Relaxed structures: LiInO2

The amount of Mg in LiInO2 was varied, by putting it in place of one Li atom in cells of 40 and 16 atoms. In each cell the atoms and the lattice relaxed.

Mg substituting for Li in LiInO2 (I41/amd), 10% Mg, relaxed in PBEsol (VASP):
{"group": "I-4", "cell": {"a": 9.795, "c": 9.166}, "sites": [["In", "2b", 0, 0, 0.5], ["In", "2c", 0, 0.5, 0.25], ["In", "8g", 0.1005, 0.7983, 0.7485], ["In", "8g", 0.1008, 0.3028, 0.0007], ["Li", "2d", 0, 0.5, 0.75], ["Li", "8g", 0.098, 0.2982, 0.4958], ["Li", "8g", 0.1011, 0.7993, 0.2531], ["Mg", "2a", 0, 0, 0], ["O", "4e", 0, 0, 0.2517], ["O", "4f", 0, 0.5, 0.0119], ["O", "8g", 0.0957, 0.8085, 0.9891], ["O", "8g", 0.0995, 0.3005, 0.7623], ["O", "8g", 0.1009, 0.8022, 0.5097], ["O", "8g", 0.1018, 0.3004, 0.2392]]}

Mg substituting for Li in LiInO2 (I41/amd), 25% Mg, relaxed in PBEsol (VASP):
16
Lattice="4.5161 -2.2193 2.2193 4.5161 2.2193 -2.2193 0 4.4416 4.4416" pbc="T T T"
O 4.464 2.214 -0.085
Mg 0 0 0
O 2.216 0 0
In 4.516 0 0
O 6.817 0 0
In 2.258 2.235 0.016
O 4.568 -0.085 2.214
Li 2.258 0.011 2.23
In 0 2.221 2.221
O 2.23 2.221 2.221
Li 4.516 2.221 2.221
O 6.802 2.221 2.221
Li 2.258 4.431 2.211
O 4.568 4.527 2.227
In 2.258 2.206 4.425
O 4.464 2.227 4.527
